Relaxed structures: Ta4VMn5

Biaxial strain was applied to Ta4VMn5 in the (001) plane. Positive strain is tensile. The atoms and the rest of the lattice relaxed, so that the only stress is the imposed one.

Ta4VMn5 (P4/mmm), relaxed in PBEsol:
{"group": "P4/mmm", "cell": {"a": 2.993, "c": 14.95}, "sites": [["Mn", "1d", 0.5, 0.5, 0.5], ["Mn", "2h", 0.5, 0.5, 0.0927], ["Mn", "2h", 0.5, 0.5, 0.2965], ["Ta", "2g", 0, 0, 0.1946], ["Ta", "2g", 0, 0, 0.3981], ["V", "1a", 0, 0, 0]]}

Ta4VMn5 (P4/mmm), relaxed in HSE06:
{"group": "P4/mmm", "cell": {"a": 3.011, "c": 15.034}, "sites": [["Mn", "1d", 0.5, 0.5, 0.5], ["Mn", "2h", 0.5, 0.5, 0.0926], ["Mn", "2h", 0.5, 0.5, 0.2963], ["Ta", "2g", 0, 0, 0.1947], ["Ta", "2g", 0, 0, 0.3982], ["V", "1a", 0, 0, 0]]}

Ta4VMn5 (P4/mmm), -1% biaxial strain in the (001) plane, relaxed in r2SCAN:
{"group": "P4/mmm", "cell": {"a": 2.982, "c": 15.123}, "sites": [["Mn", "1d", 0.5, 0.5, 0.5], ["Mn", "2h", 0.5, 0.5, 0.0926], ["Mn", "2h", 0.5, 0.5, 0.2965], ["Ta", "2g", 0, 0, 0.1947], ["Ta", "2g", 0, 0, 0.3982], ["V", "1a", 0, 0, 0]]}

Ta4VMn5 (P4/mmm), -1% biaxial strain in the (001) plane, relaxed in PBEsol:
{"group": "P4/mmm", "cell": {"a": 2.963, "c": 15.033}, "sites": [["Mn", "1d", 0.5, 0.5, 0.5], ["Mn", "2h", 0.5, 0.5, 0.0923], ["Mn", "2h", 0.5, 0.5, 0.2964], ["Ta", "2g", 0, 0, 0.1945], ["Ta", "2g", 0, 0, 0.3981], ["V", "1a", 0, 0, 0]]}

Ta4VMn5 (P4/mmm), -1% biaxial strain in the (001) plane, relaxed in HSE06:
{"group": "P4/mmm", "cell": {"a": 2.981, "c": 15.102}, "sites": [["Mn", "1d", 0.5, 0.5, 0.5], ["Mn", "2h", 0.5, 0.5, 0.0924], ["Mn", "2h", 0.5, 0.5, 0.2962], ["Ta", "2g", 0, 0, 0.1946], ["Ta", "2g", 0, 0, 0.3981], ["V", "1a", 0, 0, 0]]}

Ta4VMn5 (P4/mmm), +1% biaxial strain in the (001) plane, relaxed in r2SCAN:
{"group": "P4/mmm", "cell": {"a": 3.042, "c": 14.968}, "sites": [["Mn", "1d", 0.5, 0.5, 0.5], ["Mn", "2h", 0.5, 0.5, 0.0932], ["Mn", "2h", 0.5, 0.5, 0.2967], ["Ta", "2g", 0, 0, 0.1948], ["Ta", "2g", 0, 0, 0.3982], ["V", "1a", 0, 0, 0]]}

Ta4VMn5 (P4/mmm), +1% biaxial strain in the (001) plane, relaxed in PBEsol:
{"group": "P4/mmm", "cell": {"a": 3.023, "c": 14.872}, "sites": [["Mn", "1d", 0.5, 0.5, 0.5], ["Mn", "2h", 0.5, 0.5, 0.093], ["Mn", "2h", 0.5, 0.5, 0.2966], ["Ta", "2g", 0, 0, 0.1946], ["Ta", "2g", 0, 0, 0.3981], ["V", "1a", 0, 0, 0]]}

Ta4VMn5 (P4/mmm), +1% biaxial strain in the (001) plane, relaxed in HSE06:
{"group": "P4/mmm", "cell": {"a": 3.041, "c": 14.971}, "sites": [["Mn", "1d", 0.5, 0.5, 0.5], ["Mn", "2h", 0.5, 0.5, 0.0929], ["Mn", "2h", 0.5, 0.5, 0.2964], ["Ta", "2g", 0, 0, 0.1947], ["Ta", "2g", 0, 0, 0.3982], ["V", "1a", 0, 0, 0]]}

Ta4VMn5 (P4/mmm), +2% biaxial strain in the (001) plane, relaxed in r2SCAN:
{"group": "P4/mmm", "cell": {"a": 3.072, "c": 14.9}, "sites": [["Mn", "1d", 0.5, 0.5, 0.5], ["Mn", "2h", 0.5, 0.5, 0.0935], ["Mn", "2h", 0.5, 0.5, 0.2967], ["Ta", "2g", 0, 0, 0.1949], ["Ta", "2g", 0, 0, 0.3982], ["V", "1a", 0, 0, 0]]}

Ta4VMn5 (P4/mmm), +2% biaxial strain in the (001) plane, relaxed in PBEsol:
{"group": "P4/mmm", "cell": {"a": 3.053, "c": 14.798}, "sites": [["Mn", "1d", 0.5, 0.5, 0.5], ["Mn", "2h", 0.5, 0.5, 0.0933], ["Mn", "2h", 0.5, 0.5, 0.2967], ["Ta", "2g", 0, 0, 0.1946], ["Ta", "2g", 0, 0, 0.3981], ["V", "1a", 0, 0, 0]]}

Ta4VMn5 (P4/mmm), +2% biaxial strain in the (001) plane, relaxed in HSE06:
{"group": "P4/mmm", "cell": {"a": 3.071, "c": 14.911}, "sites": [["Mn", "1d", 0.5, 0.5, 0.5], ["Mn", "2h", 0.5, 0.5, 0.0932], ["Mn", "2h", 0.5, 0.5, 0.2965], ["Ta", "2g", 0, 0, 0.1948], ["Ta", "2g", 0, 0, 0.3982], ["V", "1a", 0, 0, 0]]}

Ta4VMn5 (P4/mmm), +2% biaxial strain in the (001) plane, other dimensions held, relaxed in r2SCAN:
{"group": "P4/mmm", "cell": {"a": 3.072, "c": 15.043}, "sites": [["Mn", "1d", 0.5, 0.5, 0.5], ["Mn", "2h", 0.5, 0.5, 0.0935], ["Mn", "2h", 0.5, 0.5, 0.2968], ["Ta", "2g", 0, 0, 0.1949], ["Ta", "2g", 0, 0, 0.3982], ["V", "1a", 0, 0, 0]]}

Ta4VMn5 (P4/mmm), +2% biaxial strain in the (001) plane, other dimensions held, relaxed in PBEsol:
{"group": "P4/mmm", "cell": {"a": 3.053, "c": 14.95}, "sites": [["Mn", "1d", 0.5, 0.5, 0.5], ["Mn", "2h", 0.5, 0.5, 0.0933], ["Mn", "2h", 0.5, 0.5, 0.2967], ["Ta", "2g", 0, 0, 0.1947], ["Ta", "2g", 0, 0, 0.3981], ["V", "1a", 0, 0, 0]]}

Ta4VMn5 (P4/mmm), +2% biaxial strain in the (001) plane, other dimensions held, relaxed in HSE06:
{"group": "P4/mmm", "cell": {"a": 3.071, "c": 15.034}, "sites": [["Mn", "1d", 0.5, 0.5, 0.5], ["Mn", "2h", 0.5, 0.5, 0.0931], ["Mn", "2h", 0.5, 0.5, 0.2965], ["Ta", "2g", 0, 0, 0.1948], ["Ta", "2g", 0, 0, 0.3982], ["V", "1a", 0, 0, 0]]}
